Relaxed structures: TaSn2S2Se4

One point defect at a time was put into TaSn2S2Se4: Se vacancy (site 2 of 4); Se vacancy (site 3 of 4). The perfect cell has 36 atoms. Its lattice was held, and the atoms relaxed.

TaSn2S2Se4 (P3m1), relaxed in r2SCAN+D3(BJ):
{"group": "P3m1", "cell": {"a": 3.668, "c": 18.418}, "sites": [["S", "1b", "1/3", "2/3", 0.4128], ["S", "1c", "2/3", "1/3", 0.9191], ["Se", "1b", "1/3", "2/3", 0.0867], ["Se", "1b", "1/3", "2/3", 0.7516], ["Se", "1c", "2/3", "1/3", 0.2535], ["Se", "1c", "2/3", "1/3", 0.5753], ["Sn", "1a", 0, 0, 0.6635], ["Sn", "1a", 0, 0, 0.9987], ["Ta", "1a", 0, 0, 0.3389]]}

A neutral Se vacancy (site 2 of 4) in TaSn2S2Se4 (P3m1), 36-atom cell, relaxed in r2SCAN+D3(BJ):
35
Lattice="7.3351 0 0 -3.6676 6.3524 0 0 0 18.4178" pbc="T T T"
Sn 0 0.377 0.509
Se 3.668 2.16 1.576
Se -1.711 5.103 1.63
Se 1.711 5.103 1.63
Se 1.828 0.943 4.633
Se 5.508 0.943 4.633
Se 0 4.095 4.649
Se 3.668 4.116 4.65
Ta 1.839 3.062 6.229
Ta 5.496 3.062 6.229
Ta 0 6.224 6.19
Ta 3.668 6.229 6.216
S 0 1.997 7.579
S 3.668 1.988 7.573
S -1.83 5.18 7.574
S 1.83 5.18 7.574
Se 1.835 1.086 10.582
Se 5.5 1.086 10.582
Se 0 4.262 10.585
Se 3.668 4.263 10.583
Sn 0 0.032 12.204
Sn 3.668 0.036 12.207
Sn -1.833 3.208 12.209
Sn 1.834 3.208 12.209
Se 0 2.147 13.83
Se 3.668 2.162 13.833
Se -1.831 5.334 13.83
Se 1.831 5.334 13.83
S 0 4.278 16.882
S 1.855 1.165 16.967
S 5.48 1.165 16.967
S 3.668 4.646 16.955
Sn 1.982 3.32 18.173
Sn 5.354 3.32 18.173
Sn 3.668 0.051 18.411

A neutral Se vacancy (site 2 of 4) in TaSn2S2Se4 (P3m1), 36-atom cell, relaxed in rVV10:
35
Lattice="7.4868 0 0 -3.7434 6.4837 0 0 0 18.2695" pbc="T T T"
Sn 0 0.374 0.552
Se 3.743 2.218 1.605
Se -1.731 5.196 1.67
Se 1.732 5.196 1.67
Se 1.866 0.941 4.555
Se 5.621 0.941 4.555
Se 0 4.149 4.576
Se 3.743 4.178 4.578
Ta 0 6.323 6.129
Ta 1.878 3.111 6.187
Ta 5.609 3.111 6.187
Ta 3.743 6.335 6.16
S 0 2.015 7.53
S 3.743 2.003 7.519
S -1.868 5.267 7.525
S 1.868 5.267 7.525
Se 1.874 1.119 10.456
Se 5.613 1.119 10.456
Se 0 4.358 10.464
Se 3.743 4.359 10.459
Sn 0 0.046 12.119
Sn 3.743 0.052 12.126
Sn -1.871 3.287 12.131
Sn 1.872 3.287 12.131
Se 0 2.202 13.793
Se 3.743 2.227 13.797
Se -1.867 5.466 13.791
Se 1.868 5.466 13.791
S 0 4.396 16.673
S 1.878 1.201 16.785
S 5.609 1.201 16.785
S 3.743 4.763 16.767
Sn 2.019 3.407 17.99
Sn 5.468 3.407 17.99
Sn 3.743 0.075 18.253

A neutral Se vacancy (site 3 of 4) in TaSn2S2Se4 (P3m1), 36-atom cell, relaxed in r2SCAN+D3(BJ):
35
Lattice="7.3351 0 0 -3.6676 6.3524 0 0 0 18.4178" pbc="T T T"
Se -0.015 2.107 1.611
Se 3.656 2.107 1.611
Se -1.847 5.284 1.606
Se 1.821 5.283 1.611
Se 1.821 1.162 4.693
Se 5.488 1.166 4.701
Se -0.014 4.331 4.697
Se 3.655 4.331 4.697
Ta -0.011 0.098 6.262
Ta 3.652 0.098 6.262
Ta -1.847 3.287 6.28
Ta 1.821 3.275 6.274
S -0.011 2.217 7.642
S 3.652 2.217 7.642
S -1.847 5.407 7.624
S 1.821 5.394 7.622
Se 5.488 1.032 10.632
Se -0.124 4.424 10.567
Se 3.765 4.424 10.567
Sn 1.821 2.803 11.741
Sn 5.488 3.154 12.206
Sn 0.127 6.221 12.435
Sn 3.514 6.221 12.435
Se -0.024 2.045 13.815
Se 3.666 2.045 13.815
Se 1.821 4.848 13.804
Se -1.847 5.252 13.905
S 1.821 1.048 16.941
S 5.488 1.032 16.935
S -0.015 4.214 16.941
S 3.656 4.214 16.941
Sn 1.821 3.162 18.411
Sn 5.488 3.158 18.404
Sn -0.012 6.339 18.405
Sn 3.654 6.339 18.405

A neutral Se vacancy (site 3 of 4) in TaSn2S2Se4 (P3m1), 36-atom cell, relaxed in rVV10:
35
Lattice="7.4868 0 0 -3.7434 6.4837 0 0 0 18.2695" pbc="T T T"
Se -0.018 2.148 1.644
Se 3.734 2.148 1.644
Se -1.885 5.393 1.634
Se 1.858 5.392 1.644
Se 1.858 1.195 4.616
Se 5.602 1.197 4.632
Se -0.011 4.427 4.622
Se 3.728 4.427 4.622
Ta -0.002 0.103 6.209
Ta 3.719 0.103 6.209
Ta 1.858 3.344 6.236
Ta -1.885 3.372 6.222
S -0.014 2.271 7.594
S 3.73 2.271 7.594
S -1.885 5.528 7.575
S 1.858 5.513 7.566
Se -0.147 4.549 10.438
Se 3.864 4.549 10.438
Se 5.602 1.04 10.517
Sn 1.858 2.878 11.569
Sn 5.602 3.205 12.116
Sn 0.131 6.333 12.396
Sn 3.586 6.333 12.396
Se 0.003 2.096 13.754
Se 3.714 2.096 13.754
Se 1.858 4.912 13.769
Se -1.885 5.331 13.89
S 5.602 1.041 16.734
S 1.858 1.069 16.746
S -0.015 4.29 16.748
S 3.732 4.29 16.748
Sn 5.602 3.217 18.241
Sn -0.012 6.467 18.241
Sn 3.728 6.467 18.241
Sn 1.858 3.222 18.257
